Relaxed structures: BaWO4

In BaWO4, every Ba atom was replaced by Ca or Sr. Each began in the structure of BaWO4, and the atoms and the lattice relaxed within its symmetry.

CaWO4 (I41/a), relaxed in r2SCAN:
{"group": "I4_1/a", "origin": 2, "cell": {"a": 5.243, "c": 11.341}, "sites": [["Ca", "4b", 0, 0.25, 0.625], ["O", "16f", 0.1535, 0.4913, 0.211], ["W", "4a", 0, 0.25, 0.125]]}

SrWO4 (I41/a), relaxed in r2SCAN:
{"group": "I4_1/a", "origin": 2, "cell": {"a": 5.431, "c": 11.933}, "sites": [["O", "16f", 0.1411, 0.485, 0.2076], ["Sr", "4b", 0, 0.25, 0.625], ["W", "4a", 0, 0.25, 0.125]]}

SrWO4 (I41/a), held on the lattice of BaWO4, relaxed in r2SCAN:
{"group": "I4_1/a", "origin": 2, "cell": {"a": 5.644, "c": 12.683}, "sites": [["O", "16f", 0.1251, 0.4837, 0.2031], ["Sr", "4b", 0, 0.25, 0.625], ["W", "4a", 0, 0.25, 0.125]]}

SrWO4 (I41/a), held on the lattice of BaWO4, relaxed in PBEsol:
{"group": "I4_1/a", "origin": 2, "cell": {"a": 5.606, "c": 12.552}, "sites": [["O", "16f", 0.1271, 0.4851, 0.204], ["Sr", "4b", 0, 0.25, 0.625], ["W", "4a", 0, 0.25, 0.125]]}
